Relaxed structures: Ge

Biaxial strain was applied to pure Ge in the (0001) plane. Positive strain is tensile. The atoms and the rest of the lattice relaxed, so that the only stress is the imposed one.

Ge (R-3), +1% biaxial strain in the (0001) plane, relaxed in PBE (GPAW):
{"group": "R-3", "cell": {"a": 10.121, "c": 5.934}, "sites": [["Ge", "6c", 0, 0, 0.2835], ["Ge", "18f", 0.0383, 0.2672, 0.2394]]}

Ge (R-3), +2% biaxial strain in the (0001) plane, relaxed in PBE (GPAW):
{"group": "R-3", "cell": {"a": 10.222, "c": 5.9}, "sites": [["Ge", "6c", 0, 0, 0.2817], ["Ge", "18f", 0.0391, 0.2672, 0.2394]]}

Ge (R-3), +3% biaxial strain in the (0001) plane, relaxed in PBE (GPAW):
{"group": "R-3", "cell": {"a": 10.322, "c": 5.866}, "sites": [["Ge", "6c", 0, 0, 0.2797], ["Ge", "18f", 0.0398, 0.2672, 0.2396]]}

Ge (R-3), +3% biaxial strain in the (0001) plane, other dimensions held, relaxed in PBE (GPAW):
{"group": "R-3", "cell": {"a": 10.322, "c": 5.97}, "sites": [["Ge", "6c", 0, 0, 0.2834], ["Ge", "18f", 0.0388, 0.2675, 0.2432]]}
